Crystal record: Ti4S7Se (Pm)

Ti4S7Se was derived from Sn4S7Se (Pm; itself made from SnS2 by substitution) by replacing Sn by Ti.

We optimised the atoms and lattice with plane-wave PBE+D3(BJ) in VASP, keeping the symmetry.

Computing times, on virtual CPUs of a shared server
Method | k-points | One run
PBE+D3(BJ) (VASP) | 6×9×3 | 3.8 min on 2 CPUs
One run is the wall time to compute the 12-atom cell from scratch, at fixed geometry with those k-points, plus any analysis of its bands, orbitals and charges, which differs between methods.

The density of states is a broadened average over interpolated bands, and can be 20% or more from the value at the Fermi level itself. The formation energy's elemental references include the S8 molecule.

data_Ti4S7Se
_symmetry_space_group_name_H-M 'Pm'
_symmetry_Int_Tables_number 6
_cell_length_a 5.84
_cell_length_b 3.371
_cell_length_c 11.451
_cell_angle_alpha 90
_cell_angle_beta 90.01
_cell_angle_gamma 90
loop_
_atom_site_label
_atom_site_fract_x
_atom_site_fract_y
_atom_site_fract_z
S1 0.6672 0 0.2529
S2 0.8321 0.5 0.7459
S3 0.0002 0 0.9954
S4 0.0006 0 0.502
S5 0.1662 0.5 0.2524
S6 0.3344 0 0.7477
S7 0.5003 0.5 0.5015
Se1 0.4995 0.5 0.0113
Ti1 0.8338 0.5 0.3767
Ti2 0.6697 0 0.8675
Ti3 0.3333 0 0.3769
Ti4 0.1627 0.5 0.8698

Property | PBE+D3(BJ)
Formation energy (eV/atom) | −1.366
Volume per atom (Å³) | 18.79
Density of states within 0.4 eV of E_F (states/eV per atom) | 0.23

It has no band gap in PBE+D3(BJ), and the states at the Fermi level are mainly Ti d and S p.